Relaxed structures: Zr5Al2C3

In Zr5Al2C3, one C atom in 9 (site 1 of 2) was replaced by B or N. All runs used one cell of 30 atoms, in which the atoms and the lattice relaxed.

Zr5Al2C3 (C2/m), relaxed in PBEsol:
{"group": "C2/m", "cell": {"a": 5.717, "b": 3.3, "c": 17.265, "beta": 96.33}, "sites": [["Al", "4i", 0.0963, 0.5, 0.7891], ["C", "2a", 0, 0, 0], ["C", "4i", 0.1394, 0, 0.4183], ["Zr", "2d", 0, 0.5, 0.5], ["Zr", "4i", 0.191, 0.5, 0.0731], ["Zr", "4i", 0.2166, 0, 0.6502]]}

B substituting for C (site 1 of 2) in Zr5Al2C3 (C2/m), 1 in 9, relaxed in PBEsol:
30
Lattice="-4.9642 -0.0001 2.8661 -0.0001 0 -5.7324 -1.6549 -17.2153 0.9554" pbc="T T T"
C -1.654 -10.032 -4.776
Zr -1.611 -6.009 -4.752
Zr -3.31 -8.631 -3.798
Zr -4.965 -15.952 -2.865
Zr -1.656 -15.952 -2.866
Zr -1.655 -11.212 -2.866
C -1.655 -7.212 -2.866
Zr -3.31 -6.009 -1.962
C -3.31 -17.206 -1.911
C -3.31 -10.032 -1.912
Zr -3.31 -1.244 -1.91
Al -4.959 -13.591 -0.951
Al -1.658 -13.591 -0.954
Zr -4.985 -8.631 -0.968
Zr -1.634 -8.63 -0.967
Al -4.964 -3.61 -0.953
Al -1.655 -3.61 -0.955
Zr -3.309 -15.956 0
Zr -3.31 -11.194 0
B -3.309 -7.188 0
C -4.965 -17.206 0.956
C -1.655 -17.206 0.956
C -4.965 -10.031 0.956
Zr -5.008 -6.009 0.981
Zr -4.963 -1.244 0.955
Zr -1.655 -1.244 0.955
Al -3.311 -13.591 1.904
Al -3.311 -3.61 1.909
Zr -4.964 -11.212 2.866
C -4.964 -7.212 2.866

N substituting for C (site 1 of 2) in Zr5Al2C3 (C2/m), 1 in 9, relaxed in PBEsol:
30
Lattice="-4.9424 0.0001 2.8535 0.0004 0 -5.7063 -1.6473 -17.0969 0.9511" pbc="T T T"
Al -3.296 -13.486 -3.797
Al -3.294 -3.625 -3.799
Zr -1.647 -15.853 -2.853
Zr -1.647 -11.104 -2.853
C -1.647 -7.147 -2.853
C -1.647 -0.01 -2.853
C -3.294 -9.927 -1.901
Zr -3.295 -5.979 -1.888
Zr -3.295 -1.265 -1.902
Al -4.948 -13.486 -0.953
Al -1.642 -13.486 -0.954
Al -4.946 -3.625 -0.953
Al -1.642 -3.625 -0.954
Zr -4.94 -8.536 -0.95
Zr -1.649 -8.536 -0.95
Zr -3.295 -15.851 0
Zr -3.294 -11.111 0
N -3.295 -7.153 0
C -3.294 -0.01 0
Zr -4.931 -5.979 0.945
Zr -1.659 -5.979 0.945
C -4.941 -9.927 0.951
C -1.648 -9.927 0.95
Zr -4.942 -1.264 0.951
Zr -1.648 -1.265 0.951
Zr -3.295 -8.536 1.9
Zr -4.942 -15.853 2.853
Zr -4.942 -11.103 2.853
C -4.942 -7.147 2.854
C -4.943 -0.01 2.853
